Relaxed structures: InSnSb

The amount of Ga in InSnSb was varied, by putting it in place of one Sn atom in cells of 27, 18 and 12 atoms. In each cell the atoms and the lattice relaxed.

InSnSb (P3m1), relaxed in HSE06:
{"group": "P3m1", "cell": {"a": 4.335, "c": 5.467}, "sites": [["In", "1a", 0, 0, 0.9995], ["Sb", "1c", "2/3", "1/3", 0.6583], ["Sn", "1b", "1/3", "2/3", 0.3689]]}

InSnSb (P3m1), relaxed in HSEsol:
{"group": "P3m1", "cell": {"a": 4.27, "c": 5.379}, "sites": [["In", "1a", 0, 0, 0.0006], ["Sb", "1c", "2/3", "1/3", 0.6624], ["Sn", "1b", "1/3", "2/3", 0.3636]]}

Ga substituting for Sn in InSnSb (P3m1), 11.1% Ga, relaxed in r2SCAN:
{"group": "R3m", "cell": {"a": 12.97, "c": 16.325}, "sites": [["Ga", "3a", 0, 0, 0.0215], ["In", "9b", 0.0987, 0.1973, 0.8981], ["In", "9b", 0.1095, 0.5547, 0.888], ["In", "9b", 0.1108, 0.2216, 0.5549], ["Sb", "9b", 0.2144, 0.1072, 0.1034], ["Sb", "9b", 0.2215, 0.4431, 0.4423], ["Sb", "9b", 0.2217, 0.1108, 0.4403], ["Sn", "3a", 0, 0, 0.34], ["Sn", "3a", 0, 0, 0.6775], ["Sn", "18c", 0.0004, 0.3347, 0.3433]]}

Ga substituting for Sn in InSnSb (P3m1), 11.1% Ga, relaxed in PBEsol:
{"group": "R3m", "cell": {"a": 12.802, "c": 16.11}, "sites": [["Ga", "3a", 0, 0, 0.0245], ["In", "9b", 0.0988, 0.1976, 0.8979], ["In", "9b", 0.1085, 0.5543, 0.8891], ["In", "9b", 0.1094, 0.5547, 0.2206], ["Sb", "9b", 0.2183, 0.1091, 0.1086], ["Sb", "9b", 0.2221, 0.111, 0.7751], ["Sb", "9b", 0.2222, 0.1111, 0.4417], ["Sn", "3a", 0, 0, 0.3387], ["Sn", "3a", 0, 0, 0.6721], ["Sn", "18c", 0.0023, 0.3344, 0.6744]]}

Ga substituting for Sn in InSnSb (P3m1), 11.1% Ga, relaxed in HSE06:
{"group": "R3m", "cell": {"a": 12.954, "c": 16.436}, "sites": [["Ga", "3a", 0, 0, 0.0243], ["In", "9b", 0.0981, 0.1963, 0.8982], ["In", "9b", 0.1085, 0.5543, 0.8871], ["In", "9b", 0.1102, 0.2204, 0.5544], ["Sb", "9b", 0.216, 0.108, 0.1031], ["Sb", "9b", 0.2212, 0.4425, 0.4416], ["Sb", "9b", 0.2212, 0.1106, 0.4385], ["Sn", "3a", 0, 0, 0.3401], ["Sn", "3a", 0, 0, 0.6798], ["Sn", "18c", 0.0009, 0.3351, 0.3445]]}

Ga substituting for Sn in InSnSb (P3m1), 11.1% Ga, relaxed in HSEsol:
{"group": "R3m", "cell": {"a": 12.766, "c": 16.164}, "sites": [["Ga", "3a", 0, 0, 0.025], ["In", "9b", 0.0979, 0.1957, 0.8986], ["In", "9b", 0.1075, 0.5537, 0.8881], ["In", "9b", 0.1108, 0.2216, 0.5541], ["Sb", "9b", 0.2168, 0.1084, 0.1057], ["Sb", "9b", 0.2215, 0.1107, 0.4395], ["Sb", "9b", 0.2217, 0.4433, 0.4421], ["Sn", "3a", 0, 0, 0.3383], ["Sn", "3a", 0, 0, 0.6763], ["Sn", "18c", 0.0003, 0.3353, 0.3427]]}

Ga substituting for Sn in InSnSb (P3m1), 16.7% Ga, relaxed in r2SCAN:
{"group": "P31m", "cell": {"a": 7.496, "c": 10.762}, "sites": [["Ga", "1a", 0, 0, 0.1903], ["In", "3c", 0, 0.6606, 0.4958], ["In", "3c", 0, 0.6881, 0.009], ["Sb", "3c", 0, 0.3241, 0.3246], ["Sb", "3c", 0, 0.3349, 0.8306], ["Sn", "1a", 0, 0, 0.6833], ["Sn", "2b", "1/3", "2/3", 0.1805], ["Sn", "2b", "1/3", "2/3", 0.6829]]}

Ga substituting for Sn in InSnSb (P3m1), 16.7% Ga, relaxed in PBEsol:
{"group": "P31m", "cell": {"a": 7.383, "c": 10.643}, "sites": [["Ga", "1a", 0, 0, 0.1887], ["In", "3c", 0, 0.6625, 0.4972], ["In", "3c", 0, 0.6906, 0.0097], ["Sb", "3c", 0, 0.3249, 0.3266], ["Sb", "3c", 0, 0.3385, 0.8338], ["Sn", "1a", 0, 0, 0.6824], ["Sn", "2b", "1/3", "2/3", 0.1756], ["Sn", "2b", "1/3", "2/3", 0.678]]}

Ga substituting for Sn in InSnSb (P3m1), 16.7% Ga, relaxed in HSE06:
{"group": "P31m", "cell": {"a": 7.488, "c": 10.839}, "sites": [["Ga", "1a", 0, 0, 0.1932], ["In", "3c", 0, 0.6608, 0.4952], ["In", "3c", 0, 0.6902, 0.0087], ["Sb", "3c", 0, 0.325, 0.323], ["Sb", "3c", 0, 0.3351, 0.8288], ["Sn", "1a", 0, 0, 0.6852], ["Sn", "2b", "1/3", "2/3", 0.1824], ["Sn", "2b", "1/3", "2/3", 0.6849]]}

Ga substituting for Sn in InSnSb (P3m1), 16.7% Ga, relaxed in HSEsol:
{"group": "P31m", "cell": {"a": 7.349, "c": 10.711}, "sites": [["Ga", "1a", 0, 0, 0.1909], ["In", "3c", 0, 0.6615, 0.4966], ["In", "3c", 0, 0.6897, 0.0091], ["Sb", "3c", 0, 0.3251, 0.3252], ["Sb", "3c", 0, 0.336, 0.8312], ["Sn", "1a", 0, 0, 0.6828], ["Sn", "2b", "1/3", "2/3", 0.1787], ["Sn", "2b", "1/3", "2/3", 0.6813]]}

Ga substituting for Sn in InSnSb (P3m1), 25% Ga, relaxed in r2SCAN:
12
Lattice="-4.2808 0.0112 -5.4263 4.2808 0.0112 -5.4263 4.2808 -7.3884 0.0158" pbc="T T T"
Sn 2.211 -1.238 -8.875
Ga 4.281 -4.863 -8.747
Sb 2.196 -6.095 -7.334
Sb 0 -2.426 -7.307
Sb 4.281 -2.515 -7.224
In 4.281 -7.364 -5.456
In 0 -7.245 -5.378
In -1.966 -3.775 -5.338
In 1.966 -3.775 -5.338
Sn 4.281 -4.921 -3.499
Sn 2.07 -1.249 -3.448
Sb 2.084 -6.107 -1.908

Ga substituting for Sn in InSnSb (P3m1), 25% Ga, relaxed in PBEsol:
12
Lattice="-4.2497 0.0022 -5.3146 4.2497 0.0022 -5.3146 4.2497 -7.3201 0.0034" pbc="T T T"
In 4.25 -7.17 -10.493
Ga 4.25 -4.825 -8.504
Sb 2.126 -6.05 -7.19
Sb 0 -2.396 -7.234
Sb 4.25 -2.52 -6.939
In 4.25 -7.304 -5.433
In -1.847 -3.762 -5.229
In 1.847 -3.762 -5.229
Sn 4.25 -4.856 -3.562
Sn -1.972 -1.258 -3.405
Sn 1.972 -1.258 -3.405
Sb 2.124 -6.052 -1.875

Ga substituting for Sn in InSnSb (P3m1), 25% Ga, relaxed in HSE06:
12
Lattice="-4.2727 0.0202 -5.4562 4.2727 0.0202 -5.4562 4.2727 -7.3855 0.0282" pbc="T T T"
Sn 2.23 -1.234 -8.901
Ga 4.273 -4.832 -8.747
Sb 2.187 -6.081 -7.392
Sb 0 -2.405 -7.377
Sb 4.273 -2.5 -7.236
In 4.273 -7.349 -5.492
In 0 -7.216 -5.379
In -1.932 -3.778 -5.37
In 1.932 -3.778 -5.37
Sn 4.273 -4.911 -3.506
Sn 2.043 -1.254 -3.445
Sb 2.086 -6.101 -1.936

Ga substituting for Sn in InSnSb (P3m1), 25% Ga, relaxed in HSEsol:
12
Lattice="-4.2107 0.0139 -5.373 4.2107 0.0139 -5.373 4.2107 -7.2745 0.0196" pbc="T T T"
Sn 2.206 -1.224 -8.792
Ga 4.211 -4.771 -8.616
Sb 2.137 -5.999 -7.262
Sb 0 -2.384 -7.27
Sb 4.211 -2.465 -7.093
In 4.211 -7.255 -5.436
In 0 -7.108 -5.274
In -1.891 -3.722 -5.287
In 1.891 -3.722 -5.287
Sn 4.211 -4.842 -3.512
Sn 2.005 -1.238 -3.419
Sb 2.074 -6.012 -1.889
